Relaxed structures: OsAl2

In OsAl2, a fraction x of the Os atoms was replaced by Ru. Every composition used one cell of 12 atoms with 4 of these sites, and the atoms and the lattice relaxed.

OsAl2 (I4/mmm), relaxed in PBEsol (VASP):
{"group": "I4/mmm", "cell": {"a": 3.157, "c": 8.299}, "sites": [["Al", "4e", 0, 0, 0.3385], ["Os", "2a", 0, 0, 0]]}

RuOsAl4 (Cmmm), relaxed in PBEsol (VASP):
{"group": "Cmmm", "cell": {"a": 4.44, "b": 8.357, "c": 4.441}, "sites": [["Al", "4i", 0, 0.3399, 0], ["Al", "4j", 0, 0.1606, 0.5], ["Os", "2c", 0, 0.5, 0.5], ["Ru", "2a", 0, 0, 0]]}

RuOsAl4 (Cmmm), relaxed in LDA (GPAW):
{"group": "Cmmm", "cell": {"a": 4.412, "b": 8.291, "c": 4.413}, "sites": [["Al", "4i", 0, 0.3399, 0], ["Al", "4j", 0, 0.1607, 0.5], ["Os", "2c", 0, 0.5, 0.5], ["Ru", "2a", 0, 0, 0]]}

RuAl2 (I4/mmm), relaxed in PBEsol (VASP):
{"group": "I4/mmm", "cell": {"a": 3.122, "c": 8.423}, "sites": [["Al", "4e", 0, 0, 0.3409], ["Ru", "2a", 0, 0, 0]]}
